Relaxed structures from a DFT study of Nb on Te's site in TeO2 (P41212)

They can include metastable forms and reference structures, such as a clean host or a free molecule. Learned potentials proposed many of the starting structures, and made any amorphous part.

A periodic cell (NbO32Te15, charge +1), relaxed in r2SCAN:
48
Lattice="-9.6885 0 0 0 -9.6885 0 -4.8443 -4.8443 7.7035" pbc="T T T"
Te -9.531 -4.705 0.025
Te -4.68 -4.683 0.01
Nb -9.467 -9.392 0.185
O -3.092 -5.98 0.539
O -3.135 -1.122 0.453
O -7.857 -5.873 0.566
O -8.221 -1.191 0.61
O -4.204 -8.39 1.403
O -8.884 -8.247 1.432
O -4.104 -3.529 1.405
O -9.066 -3.575 1.468
Te -2.566 -2.269 1.833
Te -7.473 -2.315 1.941
Te -2.594 -7.117 1.962
Te -7.245 -6.948 1.989
O -10.685 -10.201 2.126
O -6.138 -10.405 2.448
O -10.918 -5.579 2.456
O -5.991 -5.403 2.475
O -3.559 -11.346 3.303
O -8.516 -11.461 3.409
O -3.7 -6.581 3.394
O -8.382 -6.473 3.405
Te -9.78 -9.801 3.769
Te -5.023 -9.874 3.882
Te -9.839 -4.985 3.879
Te -4.934 -4.953 3.983
O -11.451 -8.579 4.319
O -6.579 -8.542 4.401
O -11.517 -3.785 4.4
O -6.624 -3.754 4.39
O -10.412 -10.985 5.093
O -5.496 -11.073 5.267
O -10.319 -6.185 5.251
O -5.47 -6.086 5.394
Te -11.95 -12.208 5.717
Te -11.947 -7.431 5.741
Te -7.162 -12.347 5.819
Te -7.126 -7.408 5.801
O -8.528 -4.169 6.23
O -13.309 -8.979 6.287
O -8.446 -9.004 6.269
O -13.304 -4.077 6.455
O -6.15 -13.145 7.224
O -10.837 -12.72 7.155
O -10.874 -7.964 7.203
O -6.057 -7.968 7.26
Te -9.609 -14.354 7.702

A periodic cell (NbO32Te15, charge -1), relaxed in r2SCAN:
48
Lattice="-9.6885 0 0 0 -9.6885 0 -4.8443 -4.8443 7.7035" pbc="T T T"
Te -4.772 -9.541 0.005
Nb -9.461 -9.411 0.076
Te -9.549 -4.713 0.052
Te -4.637 -4.682 0.102
O -3.466 -1.376 0.378
O -3.084 -6.111 0.514
O -7.885 -5.894 0.622
O -8.088 -1.151 0.568
O -1.128 -10.313 1
O -8.92 -8.279 1.379
O -4.098 -8.533 1.461
O -3.992 -3.676 1.537
O -9.064 -3.564 1.463
Te -2.402 -2.075 1.805
Te -7.456 -2.282 1.944
Te -2.559 -7.135 1.999
Te -7.33 -7.038 2.023
O -6.188 -10.333 2.46
O -10.952 -5.525 2.476
O -6.069 -5.485 2.576
O -3.602 -11.213 3.207
O -8.54 -11.559 3.412
O -3.703 -6.596 3.389
O -8.493 -6.547 3.409
Te -4.978 -9.812 3.822
Te -10.047 -10.051 3.857
Te -9.823 -4.968 3.89
Te -4.943 -4.923 3.995
O -11.568 -8.577 4.401
O -6.57 -8.465 4.416
O -6.609 -3.696 4.379
O -11.346 -3.612 4.395
O -5.48 -10.987 5.216
O -10.373 -6.125 5.268
O -5.449 -5.996 5.466
O -10.256 -10.954 5.551
Te -11.943 -12.223 5.825
Te -7.129 -12.245 5.791
Te -11.983 -7.43 5.822
Te -7.162 -7.426 5.85
O -13.289 -8.999 6.346
O -13.214 -4.119 6.257
O -8.494 -4.098 6.303
O -8.353 -8.989 6.392
O -5.99 -12.901 7.118
O -10.844 -7.958 7.23
O -6.011 -7.984 7.248
O -10.928 -12.748 7.331

A periodic cell (NbO32Te15, atomic moments summing to 0.7 μB), relaxed in r2SCAN:
48
Lattice="-9.6885 0 0 0 -9.6885 0 -4.8443 -4.8443 7.7035" pbc="T T T"
Te -9.534 -4.703 0.049
Te -4.696 -4.676 0.069
Nb -9.503 -9.449 0.167
O -3.415 -1.367 0.268
O -3.113 -6.052 0.526
O -7.924 -5.929 0.615
O -8.064 -1.151 0.559
O -1.097 -10.377 1.19
O -4.111 -8.505 1.434
O -8.946 -8.343 1.47
O -4.079 -3.623 1.502
O -9.062 -3.549 1.46
Te -2.478 -2.206 1.678
Te -7.45 -2.275 1.949
Te -2.585 -7.12 1.982
Te -7.327 -7.029 2.037
O -6.098 -10.387 2.435
O -10.964 -5.525 2.483
O -6.066 -5.493 2.555
O -3.393 -11.121 3.159
O -8.525 -11.455 3.41
O -3.715 -6.612 3.399
O -8.492 -6.547 3.424
Te -4.936 -9.842 3.825
Te -9.85 -4.949 3.896
Te -9.883 -9.876 3.953
Te -4.954 -4.952 3.998
O -11.437 -8.516 4.438
O -6.577 -8.54 4.405
O -6.632 -3.753 4.394
O -11.396 -3.636 4.394
O -5.401 -11.082 5.171
O -10.368 -6.084 5.308
O -10.279 -10.915 5.46
O -5.447 -6.044 5.458
Te -12.026 -12.282 5.832
Te -7.118 -12.286 5.801
Te -11.976 -7.386 5.842
Te -7.156 -7.421 5.798
O -13.284 -8.973 6.338
O -8.432 -8.967 6.349
O -13.248 -4.113 6.318
O -8.516 -4.071 6.279
O -6.022 -12.971 7.161
O -6.068 -7.992 7.243
O -10.917 -12.727 7.293
O -10.869 -7.925 7.271
Te -9.631 -14.362 7.69

A periodic cell (NbO32Te15, charge -1), relaxed in r2SCAN:
48
Lattice="-9.6885 0 0 0 -9.6885 0 -4.8443 -4.8443 7.7035" pbc="T T T"
Nb -9.509 -9.462 0.034
O -7.902 -6.011 0.385
O -3.203 -1.159 0.427
O -3.157 -5.988 0.476
O -8.082 -1.098 0.622
O -4.213 -8.429 1.348
O -4.172 -3.508 1.304
O -8.996 -3.602 1.379
O -8.99 -8.273 1.466
Te -2.631 -2.317 1.803
Te -7.406 -7.053 1.886
Te -2.63 -7.136 1.879
Te -7.433 -2.285 1.911
O -10.758 -10.236 2.101
O -6.11 -5.378 2.187
O -10.993 -5.547 2.432
O -6.167 -10.337 2.494
O -8.558 -11.463 3.338
O -3.604 -11.38 3.265
O -3.772 -6.713 3.303
O -8.451 -6.422 3.327
Te -9.793 -9.798 3.688
Te -9.868 -4.966 3.823
Te -5.005 -9.81 3.887
Te -5.216 -5.189 3.88
O -11.477 -8.539 4.282
O -11.526 -3.756 4.344
O -6.734 -3.705 4.325
O -6.41 -8.446 4.476
O -10.446 -10.958 5.021
O -5.507 -11.038 5.246
O -10.368 -6.136 5.226
Te -11.996 -12.219 5.682
Te -11.996 -7.399 5.683
Te -7.165 -12.291 5.773
Te -6.935 -7.215 5.876
O -8.58 -8.861 6.149
O -13.426 -8.918 6.223
O -8.483 -4.192 6.229
O -13.226 -4.052 6.415
O -5.534 -5.962 6.755
O -10.801 -12.71 7.072
O -6.08 -12.925 7.185
O -11 -7.931 7.186
O -6.275 -8.324 7.292
Te -9.63 -14.366 7.641
Te -9.569 -9.489 7.59
Te -14.411 -9.602 7.689

A periodic cell (NbO64Te31, charge +1), relaxed in r2SCAN:
96
Lattice="0 9.6885 -7.7035 9.6885 0 -7.7035 -9.6885 0 -7.7035" pbc="T T T"
O -1.041 9.166 -20.991
O 1.135 7.904 -19.736
Te -0.112 9.575 -19.36
O -0.775 8.443 -18.024
O 4.117 8.421 -17.909
Te -2.282 7.113 -17.377
Te 2.565 7.134 -17.349
O -3.613 5.532 -16.826
O 1.286 5.517 -16.819
O -1.126 6.616 -15.973
O -6.004 6.631 -15.884
O 3.718 6.62 -15.947
Te -4.712 4.99 -15.4
Te 0.169 5.038 -15.387
Nb 0.236 0.285 -15.305
O 6.627 8.562 -15.007
O -3.073 3.719 -14.914
O 1.827 3.81 -14.858
O -3.082 8.561 -14.896
O 1.771 8.593 -14.865
O -8.284 8.443 -14.838
O 0.792 1.407 -14.033
O -4.182 6.108 -13.982
O 0.652 6.204 -13.988
O 5.592 6.196 -14.021
Te 7.171 7.447 -13.589
Te -2.561 2.595 -13.489
Te -7.492 7.363 -13.485
Te -2.58 7.413 -13.487
Te 2.291 7.45 -13.464
Te 2.434 2.74 -13.437
O -6.121 4.182 -12.986
O 3.673 4.292 -12.973
O -6.207 9.015 -13.039
O 3.628 9.021 -12.982
O -1.231 4.178 -12.95
O -1.231 8.944 -12.904
O -3.697 3.127 -12.095
O -3.733 7.948 -12.1
O 6.163 8.089 -12.135
O 6.001 3.093 -12.046
O 1.276 3.216 -12.032
O 1.212 7.984 -12.004
Te -4.994 4.746 -11.593
Te -5.051 9.537 -11.631
Te 4.742 9.579 -11.568
Te 9.528 4.628 -11.483
Te 4.776 4.729 -11.485
Te -0.115 4.756 -11.546
Te -0.135 9.542 -11.505
O -1.714 1.207 -11.15
O 3.069 1.174 -11.068
O -6.612 5.998 -11.071
O -6.567 1.159 -11.035
O 7.909 5.906 -11.026
O 3.127 5.979 -11.005
O -1.687 6.08 -11.035
O -5.484 3.607 -10.158
O 4.237 8.392 -10.194
O 9.026 3.456 -10.084
O -0.639 3.605 -10.147
O 4.189 3.564 -10.14
O -0.604 8.494 -9.988
Te -2.235 2.288 -9.683
Te -7.046 2.355 -9.661
Te 7.354 2.169 -9.626
Te 2.541 2.274 -9.637
Te 2.598 7.144 -9.631
Te -2.251 7.181 -9.613
O -3.537 0.682 -9.158
O 5.98 0.666 -9.225
O 1.275 0.659 -9.135
O -3.533 5.549 -9.135
O 1.259 5.576 -9.084
O -8.414 0.762 -9.001
O -1.122 1.746 -8.267
O 8.382 1.358 -8.234
O 3.657 1.739 -8.207
O -5.958 1.789 -8.239
O -1.172 6.64 -8.158
Te -4.668 0.165 -7.74
Te 0.148 0.152 -7.709
Te 4.946 0.151 -7.725
Te -4.649 5.039 -7.716
Te 0.14 4.979 -7.696
O -3.072 3.729 -7.169
O 1.725 3.69 -7.201
O -4.182 1.291 -6.316
O 0.648 1.29 -6.295
O 5.543 1.278 -6.342
O 0.641 6.034 -6.212
Te -2.561 2.57 -5.772
Te 2.267 2.559 -5.789
O -1.25 4.103 -5.225
O 1.18 3.07 -4.342
O -1.805 1.101 -3.368

A periodic cell (NbO64Te31, charge -1), relaxed in r2SCAN:
96
Lattice="0 9.6885 -7.7035 9.6885 0 -7.7035 -9.6885 0 -7.7035" pbc="T T T"
O 1.126 7.806 -19.728
Te -0.354 9.333 -19.271
Te 4.658 9.544 -19.272
O -1.683 6.039 -18.706
O 4.157 8.426 -17.839
O -0.591 8.419 -17.571
Te -2.221 7.144 -17.282
Te 2.565 7.128 -17.298
O -3.578 5.515 -16.83
O 1.233 5.554 -16.795
O 3.675 6.601 -15.865
O -1.208 6.532 -15.815
Te -4.699 4.986 -15.422
Te 0.163 4.985 -15.355
Te 5.016 5.003 -15.353
Nb 0.206 0.263 -15.345
O 6.202 8.294 -15.068
O -3.095 3.645 -14.925
O 1.821 3.759 -14.864
O -8.111 8.53 -14.864
O -3.066 8.549 -14.864
O 1.721 8.525 -14.839
O 8.541 9.045 -14.436
O 0.753 1.402 -14.046
O -4.158 6.095 -14.007
O 5.637 5.998 -13.909
O 0.67 6.112 -13.937
Te 7.273 7.614 -13.645
Te -2.549 2.559 -13.486
Te -7.48 7.39 -13.485
Te -2.57 7.4 -13.451
Te 2.351 2.655 -13.431
Te 2.287 7.428 -13.425
O -1.267 4.178 -12.958
O 3.621 4.241 -12.973
O -6.208 9.032 -12.955
O 3.571 9.037 -12.99
O -6.144 4.185 -12.949
O -1.268 8.944 -12.846
O 6.122 8.199 -12.23
O -3.703 3.078 -12.109
O 5.996 3.12 -12.078
O -3.76 7.923 -12.086
O 1.214 3.196 -12.039
O 1.183 7.956 -11.981
Te 4.76 4.76 -11.553
Te 4.736 9.595 -11.608
Te -5.004 4.696 -11.538
Te -0.146 4.732 -11.544
Te 9.541 4.691 -11.535
Te -0.15 9.559 -11.458
O -1.862 1.115 -11.054
O -6.594 1.184 -11.097
O 3.135 1.198 -10.997
O -6.581 5.987 -10.994
O 3.105 6.021 -11.049
O -1.727 6.069 -11.029
O -0.692 3.581 -10.161
O 4.182 3.634 -10.165
O 4.221 8.414 -10.218
O -5.487 3.556 -10.139
O 8.994 3.559 -10.134
O -0.652 8.531 -9.95
Te -7.156 2.233 -9.641
Te -2.301 2.265 -9.637
Te 2.566 2.326 -9.601
Te 7.373 2.257 -9.641
Te -2.334 7.136 -9.596
Te 2.599 7.168 -9.649
O -8.393 0.69 -9.19
O 6.068 0.672 -9.161
O -3.58 0.676 -9.085
O -3.59 5.553 -9.114
O 1.249 5.57 -9.11
O 1.392 0.712 -8.985
O 8.527 1.603 -8.322
O -1.133 1.742 -8.252
O -6.029 1.689 -8.214
O 3.742 1.909 -8.191
O -1.223 6.558 -8.19
O 3.705 6.619 -8.228
Te -4.71 0.14 -7.684
Te 0.161 0.167 -7.683
Te 4.916 0.154 -7.75
Te 0.125 4.976 -7.721
O -3.082 3.632 -7.235
O 1.719 3.703 -7.18
O 5.617 1.158 -6.312
O -4.199 1.266 -6.265
O 0.627 6.096 -6.289
O 0.647 1.304 -6.246
Te -2.557 2.565 -5.776
Te 2.26 2.565 -5.769
O -1.279 4.161 -5.251
O 1.147 3.089 -4.341
O -1.79 1.17 -3.382

A periodic cell (NbO64Te31, atomic moments summing to 0.7 μB), relaxed in r2SCAN:
96
Lattice="0 9.6885 -7.7035 9.6885 0 -7.7035 -9.6885 0 -7.7035" pbc="T T T"
O 1.104 7.883 -19.739
Te -0.198 9.491 -19.186
O -1.692 6.003 -18.712
O 4.131 8.405 -17.87
O -0.598 8.443 -17.668
Te -2.265 7.097 -17.303
Te 2.544 7.1 -17.319
O -3.57 5.514 -16.831
O 1.237 5.515 -16.8
O -1.189 6.551 -15.859
O 3.658 6.581 -15.888
Te -4.696 4.981 -15.412
Te 0.144 4.976 -15.366
Te 4.973 4.985 -15.4
Nb 0.161 0.22 -15.263
O 6.26 8.282 -15.201
O -3.084 3.65 -14.92
O 1.768 3.716 -14.853
O -8.116 8.502 -14.882
O -3.052 8.55 -14.891
O 1.725 8.54 -14.848
O 8.565 8.969 -14.239
O 0.726 1.339 -13.964
O 5.563 6.041 -13.957
O -4.152 6.096 -14.011
O 0.654 6.117 -13.956
Te 7.2 7.462 -13.78
Te -2.557 2.541 -13.492
Te -7.488 7.393 -13.485
Te -2.56 7.407 -13.474
Te 2.351 2.644 -13.416
Te 2.274 7.409 -13.449
O -6.135 4.171 -12.977
O 3.614 4.225 -12.981
O -6.219 9.025 -12.981
O 3.656 8.963 -13.019
O -1.253 4.134 -12.948
O -1.245 8.944 -12.876
O 6.337 8.28 -12.301
O -3.713 3.044 -12.106
O 5.984 3.106 -12.075
O -3.748 7.939 -12.112
O 1.223 3.171 -12.008
O 1.204 7.961 -11.994
Te -5.041 9.53 -11.588
Te 4.767 9.559 -11.619
Te -5.013 4.67 -11.539
Te -0.149 4.729 -11.538
Te 4.744 4.73 -11.546
Te -0.152 9.543 -11.463
O -1.743 6.031 -11.063
O -1.712 1.174 -11.006
O 3.088 1.177 -11.01
O -6.608 5.967 -11.021
O 3.081 5.959 -11.033
O 4.318 8.303 -10.278
O -5.52 3.53 -10.154
O 4.193 3.592 -10.158
O 9.005 3.508 -10.117
O -0.672 3.608 -10.115
O -0.671 8.475 -9.987
Te -2.348 7.133 -9.652
Te 2.619 7.151 -9.654
Te -7.183 2.158 -9.632
Te 7.36 2.213 -9.636
Te -2.284 2.304 -9.6
Te 2.555 2.326 -9.615
O 6.004 0.671 -9.216
O -8.443 0.67 -9.117
O -3.565 0.695 -9.113
O -3.622 5.529 -9.139
O 1.248 5.606 -9.088
O 1.314 0.716 -9.038
O 8.458 1.499 -8.286
O -6.034 1.671 -8.208
O -1.153 1.774 -8.195
O 3.697 1.863 -8.189
O -1.265 6.554 -8.215
O 3.717 6.604 -8.224
Te 4.891 0.142 -7.775
Te -4.694 0.137 -7.711
Te 0.149 0.163 -7.67
Te 0.133 4.982 -7.707
O -3.099 3.659 -7.216
O 1.721 3.703 -7.182
O 5.609 1.154 -6.356
O -4.197 1.256 -6.285
O 0.612 6.101 -6.266
O 0.658 1.291 -6.249
Te -2.568 2.56 -5.779
Te 2.272 2.566 -5.774
O -1.274 4.133 -5.241
O 1.163 3.067 -4.336
Te -0.147 4.651 -3.815
O -1.802 1.13 -3.377
O 3.095 1.061 -3.347

A periodic cell (NbO32Te15, charge +1), relaxed in r2SCAN:
48
Lattice="-9.6885 0 0 0 -9.6885 0 -4.8443 -4.8443 7.7035" pbc="T T T"
Te -9.532 -4.734 0.011
Te -4.678 -4.677 0.001
O -7.895 -5.966 0.549
O -3.104 -6.012 0.517
O -8.288 -1.276 0.546
O -3.113 -1.152 0.45
O -8.917 -8.388 1.345
O -4.181 -8.426 1.41
O -4.129 -3.558 1.415
O -9.035 -3.655 1.481
Te -7.495 -2.326 1.918
Te -2.551 -2.264 1.873
Te -2.599 -7.12 1.96
Te -7.308 -7.035 1.988
O -10.833 -10.277 2.237
O -6.194 -10.375 2.443
O -10.981 -5.536 2.455
O -6.075 -5.487 2.519
O -3.629 -11.383 3.303
O -8.566 -11.474 3.365
O -8.509 -6.589 3.36
O -3.731 -6.602 3.383
Te -9.797 -9.794 3.755
Te -5.03 -9.875 3.85
Te -9.84 -4.996 3.852
Te -4.952 -4.953 3.945
O -11.443 -8.571 4.324
O -11.425 -3.654 4.341
O -6.629 -3.717 4.337
O -6.535 -8.468 4.401
O -10.328 -10.91 5.189
O -5.533 -11.034 5.261
O -10.384 -6.131 5.253
O -5.433 -5.979 5.474
Te -11.873 -12.147 5.717
Te -11.964 -7.441 5.748
Te -7.172 -12.334 5.784
Te -7.108 -7.397 5.834
O -8.492 -4.192 6.226
O -13.269 -9.026 6.296
O -8.402 -8.972 6.29
O -13.221 -4.073 6.355
O -6.112 -13.125 7.151
O -10.804 -12.735 7.154
O -10.855 -7.946 7.19
O -5.995 -7.958 7.255
Te -9.577 -14.375 7.693
Nb -14.288 -14.292 7.698

A periodic cell (NbO64Te31, charge +1), relaxed in r2SCAN:
96
Lattice="0 9.6885 -7.7035 9.6885 0 -7.7035 -9.6885 0 -7.7035" pbc="T T T"
O -1.147 9.098 -20.891
O 1.099 7.876 -19.74
Te -0.146 9.551 -19.331
O -0.754 8.439 -17.947
O 4.104 8.414 -17.889
Te -2.288 7.102 -17.345
Te 2.554 7.117 -17.337
O -3.604 5.512 -16.826
O 1.274 5.498 -16.811
O -1.141 6.594 -15.936
O 3.706 6.604 -15.934
Te -4.714 4.973 -15.407
Te 0.155 5.006 -15.382
O 6.616 8.526 -14.972
O -3.081 3.683 -14.923
O 1.794 3.745 -14.869
O -8.323 8.394 -14.857
O -3.096 8.543 -14.877
O 1.742 8.551 -14.866
O 0.762 1.318 -14.071
O -4.176 6.081 -13.986
O 0.658 6.147 -13.969
O 5.561 6.155 -13.994
Te -2.569 2.579 -13.483
Te -7.521 7.34 -13.482
Te -2.588 7.399 -13.466
Te 2.271 7.429 -13.451
Te 7.167 7.431 -13.536
Te 2.383 2.674 -13.44
O -6.134 4.178 -12.976
O 3.621 4.234 -12.963
O -6.234 9.002 -13.024
O 3.593 9.02 -12.97
O -1.279 4.191 -12.938
O -1.253 8.934 -12.863
O -3.716 3.112 -12.098
O 5.983 3.075 -12.051
O 1.201 3.15 -12.054
O -3.762 7.918 -12.091
O 6.097 8.022 -12.101
O 1.18 7.957 -11.995
Te -4.986 4.75 -11.605
Te -5.069 9.517 -11.623
Te 4.73 9.56 -11.566
Te 9.517 4.621 -11.488
Te -0.129 4.73 -11.546
Te 4.749 4.702 -11.507
Te -0.137 9.544 -11.483
O -6.534 1.208 -11.059
O -1.73 1.183 -11.115
O 3.061 1.165 -11.063
O -6.612 5.986 -11.06
O 7.921 5.932 -11.019
O 3.114 5.975 -11.014
O -1.662 6.103 -11.008
O 4.188 8.415 -10.171
O 9.002 3.458 -10.086
O -5.452 3.625 -10.145
O -0.671 3.597 -10.139
O 4.178 3.557 -10.133
O -0.588 8.549 -9.917
Te -2.26 2.272 -9.658
Te -7.01 2.385 -9.67
Te 7.342 2.17 -9.629
Te 2.541 2.26 -9.624
Te 2.58 7.119 -9.627
Te -2.255 7.168 -9.571
O 6.002 0.635 -9.204
O 1.267 0.65 -9.124
O -3.537 0.655 -9.14
O 1.256 5.542 -9.076
O -3.529 5.562 -9.114
O -8.361 0.76 -9.042
O 8.4 1.369 -8.257
O -1.134 1.744 -8.245
O 3.665 1.721 -8.207
O -5.938 1.796 -8.242
O 3.686 6.608 -8.189
O -1.159 6.615 -8.137
Te 0.139 0.139 -7.704
Te 4.951 0.127 -7.716
Nb -9.44 0.245 -7.708
Te -4.681 0.155 -7.729
Te 0.129 4.948 -7.692
Te -4.661 5.027 -7.704
O -3.086 3.703 -7.178
O 1.721 3.66 -7.202
O -4.188 1.27 -6.298
O 0.651 1.264 -6.282
O 5.545 1.252 -6.33
O 0.638 5.996 -6.202
Te 2.26 2.539 -5.782
Te -2.572 2.554 -5.773
O -1.278 4.106 -5.22
O 1.162 3.06 -4.346
O -1.811 1.103 -3.373

A periodic cell (NbO64Te31, charge -1), relaxed in r2SCAN:
96
Lattice="0 9.6885 -7.7035 9.6885 0 -7.7035 -9.6885 0 -7.7035" pbc="T T T"
O -1.076 9.076 -20.974
O 1.18 7.899 -19.733
Te -0.114 9.543 -19.4
O -0.783 8.409 -18.054
O 4.163 8.402 -17.865
Te -2.302 7.115 -17.395
Te 2.565 7.132 -17.338
O 1.267 5.487 -16.854
O -3.61 5.536 -16.801
O -1.135 6.631 -15.994
O 3.625 6.604 -15.876
Te -4.709 4.989 -15.381
Te 0.139 4.988 -15.435
O -3.155 8.489 -15.004
O 6.547 8.462 -14.96
O -3.082 3.716 -14.876
O 1.699 3.701 -14.883
O -8.081 8.537 -14.781
O 1.749 8.574 -14.848
O -4.184 6.123 -13.982
O 0.651 6.141 -14.045
O 5.573 6.099 -14.01
O 0.71 1.336 -13.92
Te 7.132 7.352 -13.562
Te 2.246 2.549 -13.475
Te -2.525 2.597 -13.465
Te -7.43 7.363 -13.479
Te 2.256 7.384 -13.477
Te -2.547 7.463 -13.543
O -1.27 9.088 -13.224
O -6.058 4.176 -12.952
O 3.572 4.227 -12.979
O -6.119 8.977 -12.985
O -1.259 4.203 -12.904
O 3.586 8.978 -12.949
O -3.668 3.099 -12.061
O 5.988 3.107 -12.119
O 1.116 7.827 -12.05
O -3.642 7.998 -12.11
O 6.108 7.999 -12.116
O 1.221 3.108 -11.998
Te 4.701 4.685 -11.565
Te -4.994 9.533 -11.58
Te 4.725 9.543 -11.566
Te -4.945 4.745 -11.545
Te -0.086 4.737 -11.513
Te -0.354 9.332 -11.531
O -1.733 1.19 -11.166
O 3.091 1.135 -11.07
O -6.531 1.164 -11.047
O 7.886 5.894 -11.037
O -6.572 5.994 -11.037
O 3.075 5.971 -10.991
O -1.489 6.121 -10.907
O 4.178 3.531 -10.169
O 9.028 3.466 -10.158
O 4.203 8.387 -10.166
O -5.479 3.593 -10.147
O -0.651 3.576 -10.13
Te -7.072 2.32 -9.669
Te -2.258 2.284 -9.712
Te 2.556 2.252 -9.651
Te 7.379 2.2 -9.619
Te 2.557 7.142 -9.627
Te -2.057 7.293 -9.499
O 1.298 0.631 -9.172
O -3.593 0.673 -9.191
O -3.717 5.611 -9.224
O 6.065 0.636 -9.132
O 1.141 5.632 -9.106
O -8.333 0.749 -9.022
O -0.65 8.526 -8.669
O -1.17 1.704 -8.299
O 8.496 1.562 -8.225
O 3.686 1.722 -8.225
O -5.956 1.807 -8.241
O 3.63 6.595 -8.18
O -1.419 6.192 -8.069
Te -4.707 0.161 -7.762
Te -4.691 5.004 -7.767
Te 4.958 0.131 -7.692
Nb -9.464 0.187 -7.712
Te 0.164 0.16 -7.727
Te 0.139 4.923 -7.668
O -3.092 3.671 -7.255
O 1.904 3.762 -7.213
O 0.695 1.405 -6.438
O -4.143 1.235 -6.325
O 5.56 1.246 -6.302
O 0.653 6.083 -6.26
Te -2.566 2.565 -5.82
Te 2.316 2.577 -5.81
O -1.266 4.152 -5.283
O 1.19 3.136 -4.41
Te -0.16 4.654 -3.837
O -1.89 1.109 -3.37

A periodic cell (NbO32Te15, charge +1), relaxed in HSE06:
48
Lattice="-9.6885 0 0 0 -9.6885 0 -4.8443 -4.8443 7.7035" pbc="T T T"
Te -4.749 -9.491 -0.001
Te -9.511 -4.69 0.026
Te -4.667 -4.671 0.005
Nb -9.449 -9.374 0.186
O -3.105 -5.977 0.543
O -3.149 -1.121 0.451
O -7.863 -5.874 0.567
O -8.243 -1.186 0.608
O -4.191 -8.386 1.397
O -8.89 -8.252 1.427
O -4.1 -3.53 1.399
O -9.051 -3.579 1.47
Te -2.589 -2.258 1.824
Te -7.494 -2.295 1.94
Te -2.607 -7.098 1.961
Te -7.263 -6.932 1.992
O -10.693 -10.209 2.135
O -6.138 -10.414 2.452
O -10.92 -5.585 2.459
O -5.996 -5.419 2.483
O -3.566 -11.344 3.292
O -8.521 -11.45 3.406
O -3.698 -6.567 3.386
O -8.391 -6.465 3.399
Te -9.801 -9.811 3.763
Te -5.035 -9.891 3.88
Te -9.853 -4.995 3.879
Te -4.945 -4.972 3.985
O -11.435 -8.572 4.322
O -6.564 -8.546 4.405
O -11.509 -3.782 4.402
O -6.608 -3.755 4.397
O -10.431 -10.981 5.089
O -10.331 -6.178 5.249
O -5.502 -11.07 5.266
O -5.477 -6.089 5.389
Te -11.934 -12.219 5.716
Te -11.93 -7.446 5.742
Te -7.137 -12.369 5.826
Te -7.11 -7.431 5.803
O -8.523 -4.152 6.235
O -13.298 -8.967 6.297
O -8.438 -8.998 6.275
O -13.307 -4.075 6.468
O -6.141 -13.161 7.235
O -10.838 -12.73 7.151
O -10.863 -7.975 7.194
O -6.049 -7.984 7.253

A periodic cell (NbO32Te15, net moment 1 μB), relaxed in HSE06:
48
Lattice="-9.6885 0 0 0 -9.6885 0 -4.8443 -4.8443 7.7035" pbc="T T T"
Te -9.523 -4.688 0.051
Te -4.679 -4.663 0.07
Nb -9.504 -9.437 0.187
O -3.416 -1.358 0.263
O -3.122 -6.049 0.532
O -7.939 -5.93 0.622
O -8.079 -1.139 0.565
O -1.097 -10.371 1.169
O -4.099 -8.5 1.423
O -8.954 -8.343 1.47
O -4.061 -3.618 1.493
O -9.053 -3.547 1.458
Te -2.485 -2.183 1.665
Te -7.466 -2.255 1.948
Te -2.593 -7.106 1.979
Te -7.346 -7.012 2.041
O -6.084 -10.402 2.433
O -10.963 -5.538 2.491
O -6.065 -5.505 2.55
O -3.377 -11.096 3.136
O -8.524 -11.437 3.405
O -3.711 -6.601 3.388
O -8.493 -6.533 3.425
Te -4.944 -9.857 3.822
Te -9.87 -4.96 3.903
Te -9.9 -9.891 3.966
Te -4.965 -4.973 3.991
O -6.568 -8.556 4.409
O -6.619 -3.759 4.397
O -11.401 -3.647 4.411
O -11.422 -8.514 4.451
O -5.394 -11.088 5.16
O -10.38 -6.082 5.311
O -5.456 -6.058 5.433
O -10.297 -10.919 5.455
Te -12.032 -12.31 5.843
Te -7.097 -12.305 5.799
Te -11.962 -7.397 5.848
Te -7.14 -7.447 5.795
O -13.279 -8.962 6.349
O -13.262 -4.107 6.338
O -8.516 -4.049 6.281
O -8.428 -8.96 6.353
O -6.019 -12.982 7.162
O -6.063 -8.008 7.234
O -10.925 -12.742 7.293
O -10.867 -7.936 7.271
Te -9.617 -14.344 7.689

A periodic cell (NbO32Te15, charge -1), relaxed in HSE06:
48
Lattice="-9.6885 0 0 0 -9.6885 0 -4.8443 -4.8443 7.7035" pbc="T T T"
Te -4.757 -9.521 0.005
Nb -9.463 -9.404 0.085
Te -9.534 -4.702 0.054
Te -4.624 -4.667 0.107
O -3.464 -1.364 0.381
O -3.093 -6.107 0.522
O -7.905 -5.903 0.629
O -8.099 -1.142 0.571
O -1.125 -0.628 0.988
O -8.929 -8.292 1.38
O -4.085 -8.529 1.454
O -3.976 -3.669 1.527
O -9.052 -3.565 1.459
Te -2.402 -2.049 1.792
Te -7.472 -2.261 1.943
Te -2.567 -7.121 1.999
Te -7.354 -7.03 2.029
O -6.176 -10.348 2.458
O -10.953 -5.536 2.483
O -6.073 -5.506 2.576
O -3.575 -11.176 3.189
O -8.541 -11.543 3.404
O -3.7 -6.585 3.381
O -8.505 -6.541 3.409
Te -4.987 -9.825 3.818
Te -10.059 -10.061 3.865
Te -9.843 -4.98 3.894
Te -4.958 -4.945 3.99
O -11.552 -8.574 4.411
O -6.563 -8.473 4.421
O -6.598 -3.702 4.381
O -11.344 -3.617 4.406
O -5.479 -10.995 5.201
O -10.387 -6.117 5.271
O -10.283 -10.96 5.541
O -5.455 -6 5.453
Te -7.11 -12.262 5.787
Te -11.939 -12.239 5.828
Te -11.967 -7.444 5.826
Te -7.15 -7.45 5.852
O -13.224 -4.111 6.28
O -8.492 -4.08 6.308
O -13.283 -8.989 6.356
O -8.355 -8.979 6.396
O -5.982 -12.906 7.117
O -10.84 -7.969 7.228
O -6.013 -8.003 7.246
O -10.931 -12.757 7.326
